Relaxed structures: InGaSe2Te

In InGaSe2Te, every In atom was replaced by Al or Sb. Each began in the structure of InGaSe2Te, and the atoms and the lattice relaxed within its symmetry.

InGaSe2Te (Cm), relaxed in r2SCAN+D3(BJ) (VASP):
{"group": "Cm", "cell": {"a": 6.935, "b": 4.006, "c": 10.138, "beta": 103.29}, "sites": [["Ga", "2a", 0.2887, 0.5, 0.762], ["In", "2a", 0.2691, 0, 0.2104], ["Se", "2a", 0.1486, 0.5, 0.3474], ["Se", "2a", 0.4209, 0, 0.6597], ["Te", "2a", 0.3727, 0.5, 0.0204]]}

InGaSe2Te (Cm), relaxed in rev-vdW-DF2 (VASP):
{"group": "Cm", "cell": {"a": 6.989, "b": 4.041, "c": 10.177, "beta": 103.41}, "sites": [["Ga", "2a", 0.2885, 0.5, 0.7596], ["In", "2a", 0.2694, 0, 0.2125], ["Se", "2a", 0.1499, 0.5, 0.3513], ["Se", "2a", 0.4198, 0, 0.6552], ["Te", "2a", 0.3724, 0.5, 0.0214]]}

AlGaSe2Te (R3m), relaxed in r2SCAN+D3(BJ) (VASP):
{"group": "R3m", "cell": {"a": 3.843, "c": 29.154}, "sites": [["Al", "3a", 0, 0, 0.731], ["Ga", "3a", 0, 0, 0.2099], ["Se", "3a", 0, 0, 0.3562], ["Se", "3a", 0, 0, 0.5804], ["Te", "3a", 0, 0, 0.1225]]}

AlGaSe2Te (R3m), relaxed in rev-vdW-DF2 (VASP):
{"group": "R3m", "cell": {"a": 3.874, "c": 29.248}, "sites": [["Al", "3a", 0, 0, 0.6695], ["Ga", "3a", 0, 0, 0.1896], ["Se", "3a", 0, 0, 0.0448], ["Se", "3a", 0, 0, 0.8182], ["Te", "3a", 0, 0, 0.2779]]}

SbGaSe2Te (Cm), unstable to distortion according to a learned potential, relaxed in r2SCAN+D3(BJ) (VASP):
{"group": "Cm", "cell": {"a": 6.949, "b": 4.007, "c": 10.387, "beta": 103.05}, "sites": [["Ga", "2a", 0.2889, 0.5, 0.7582], ["Sb", "2a", 0.2672, 0, 0.2084], ["Se", "2a", 0.1539, 0.5, 0.3628], ["Se", "2a", 0.422, 0, 0.6595], ["Te", "2a", 0.368, 0.5, 0.0111]]}

SbGaSe2Te (Cm), unstable to distortion according to a learned potential, relaxed in rev-vdW-DF2 (VASP):
{"group": "Cm", "cell": {"a": 7.008, "b": 4.043, "c": 10.374, "beta": 103.16}, "sites": [["Ga", "2a", 0.2874, 0.5, 0.7552], ["Sb", "2a", 0.2685, 0, 0.2108], ["Se", "2a", 0.1557, 0.5, 0.3678], ["Se", "2a", 0.4197, 0, 0.6534], ["Te", "2a", 0.3687, 0.5, 0.0127]]}
